Computed properties of Mn4BC (Pbcm)

This crystal was derived from Mn2B (I4/mcm) by making a 2 + 2 superlattice of B and C (100) planes.

How was it computed?
Structure relaxed by PBEsol in the program VASP. Relaxed separately: the machine-learned potential PET-OMat-S.

Computing times, on virtual CPUs of a shared Intel Xeon server
Method | k-points | One run
PBEsol (VASP) | 9×7×4 | 2.4 min on 16 CPUs
r2SCAN (VASP) | 9×7×4 | 5 min on 16 CPUs
PET-OMat-S | n/a | under 1 s on 1 CPU
One run is the wall time to compute the 24-atom cell from scratch, at fixed geometry with those k-points, plus any analysis of its bands, orbitals and charges, which differs between methods.

The properties listed below are for a state with no moment on Mn. The formation energy's elemental references include diamond-cubic C and antiferromagnetic fcc Mn. The density of states is a broadened average over interpolated bands, and can be 20% or more from the value at the Fermi level itself.

Where are the atoms?
The crystal is orthorhombic, Pbcm (No. 57), with a = 9.727 Å, b = 4.862 Å, c = 4.256 Å. Its sites are C 4c (0.123, 1/4, 0); B 4c (0.628, 1/4, 0); Mn 4d (0.039, 0.919, 1/4), 4d (0.457, 0.413, 1/4), 4d (0.286, 0.089, 1/4), 4d (0.204, 0.575, 1/4).

What does the calculation predict?
Property | PBEsol | PET-OMat-S
Formation energy (eV/atom) | −0.220 | −0.173
Volume per atom (Å³) | 8.39 | 8.69
Bulk modulus (GPa) | n/a | 249
Density of states within 0.4 eV of E_F (states/eV per atom) | 1.12 | n/a

It has no band gap in PBEsol, and the states at the Fermi level are mainly Mn d.

What is known of its stability?
At 0 K, PET-OMat-S finds no imaginary vibration at the zone centre.